Relaxed structures: V5Se4

A uniaxial stress strained V5Se4 along [100]. Positive strain is tensile. The atoms and the rest of the lattice relaxed, so that the only stress is the imposed one.

V5Se4 (I4/m), relaxed in PBEsol (GPAW):
{"group": "I4/m", "cell": {"a": 9.208, "c": 3.277}, "sites": [["Se", "8h", 0.0611, 0.2785, 0], ["V", "2a", 0, 0, 0], ["V", "8h", 0.1202, 0.8061, 0.5]]}

V5Se4 (I4/m), +1.5% uniaxial strain along [100], relaxed in r2SCAN (VASP):
{"group": "C2/m", "cell": {"a": 13.149, "b": 3.33, "c": 9.207, "beta": 134.29}, "sites": [["Se", "4i", 0.0651, 0, 0.786], ["Se", "4i", 0.2258, 0.5, 0.6608], ["V", "2a", 0, 0, 0], ["V", "4i", 0.1154, 0.5, 0.308], ["V", "4i", 0.1913, 0.5, 0.0731]]}

V5Se4 (I4/m), +1.5% uniaxial strain along [100], relaxed in PBEsol (GPAW):
{"group": "C2/m", "cell": {"a": 13.044, "b": 3.269, "c": 9.138, "beta": 134.23}, "sites": [["Se", "4i", 0.0617, 0, 0.7812], ["Se", "4i", 0.2242, 0.5, 0.6627], ["V", "2a", 0, 0, 0], ["V", "4i", 0.1188, 0.5, 0.3138], ["V", "4i", 0.1932, 0.5, 0.0719]]}

V5Se4 (I4/m), +3% uniaxial strain along [100], relaxed in r2SCAN (VASP):
{"group": "C2/m", "cell": {"a": 13.183, "b": 3.323, "c": 9.138, "beta": 133.57}, "sites": [["Se", "4i", 0.0656, 0, 0.7846], ["Se", "4i", 0.2284, 0.5, 0.663], ["V", "2a", 0, 0, 0], ["V", "4i", 0.1138, 0.5, 0.3071], ["V", "4i", 0.1908, 0.5, 0.0715]]}

V5Se4 (I4/m), +3% uniaxial strain along [100], relaxed in PBEsol (GPAW):
{"group": "C2/m", "cell": {"a": 13.07, "b": 3.262, "c": 9.07, "beta": 133.48}, "sites": [["Se", "4i", 0.0623, 0, 0.7799], ["Se", "4i", 0.2268, 0.5, 0.6649], ["V", "2a", 0, 0, 0], ["V", "4i", 0.1173, 0.5, 0.3133], ["V", "4i", 0.1926, 0.5, 0.07]]}

V5Se4 (I4/m), +4.5% uniaxial strain along [100], relaxed in r2SCAN (VASP):
{"group": "C2/m", "cell": {"a": 13.218, "b": 3.318, "c": 9.068, "beta": 132.85}, "sites": [["Se", "4i", 0.0661, 0, 0.7832], ["Se", "4i", 0.2309, 0.5, 0.6649], ["V", "2a", 0, 0, 0], ["V", "4i", 0.1121, 0.5, 0.3059], ["V", "4i", 0.1904, 0.5, 0.0699]]}

V5Se4 (I4/m), +4.5% uniaxial strain along [100], relaxed in PBEsol (GPAW):
{"group": "C2/m", "cell": {"a": 13.104, "b": 3.256, "c": 9.006, "beta": 132.75}, "sites": [["Se", "4i", 0.0629, 0, 0.7788], ["Se", "4i", 0.2291, 0.5, 0.6669], ["V", "2a", 0, 0, 0], ["V", "4i", 0.1159, 0.5, 0.3127], ["V", "4i", 0.192, 0.5, 0.0684]]}

V5Se4 (I4/m), +4.5% uniaxial strain along [100], other dimensions held, relaxed in r2SCAN (VASP):
{"group": "C2/m", "cell": {"a": 13.414, "b": 3.339, "c": 9.274, "beta": 133.74}, "sites": [["Se", "4i", 0.0683, 0, 0.3468], ["Se", "4i", 0.2306, 0.5, 0.7989], ["V", "2a", 0, 0, 0], ["V", "4i", 0.1116, 0.5, 0.92], ["V", "4i", 0.1902, 0.5, 0.3077]]}

V5Se4 (I4/m), +4.5% uniaxial strain along [100], other dimensions held, relaxed in PBEsol (GPAW):
{"group": "C2/m", "cell": {"a": 13.319, "b": 3.277, "c": 9.208, "beta": 133.74}, "sites": [["Se", "4i", 0.0643, 0, 0.344], ["Se", "4i", 0.2291, 0.5, 0.7934], ["V", "2a", 0, 0, 0], ["V", "4i", 0.1159, 0.5, 0.9209], ["V", "4i", 0.1928, 0.5, 0.314]]}
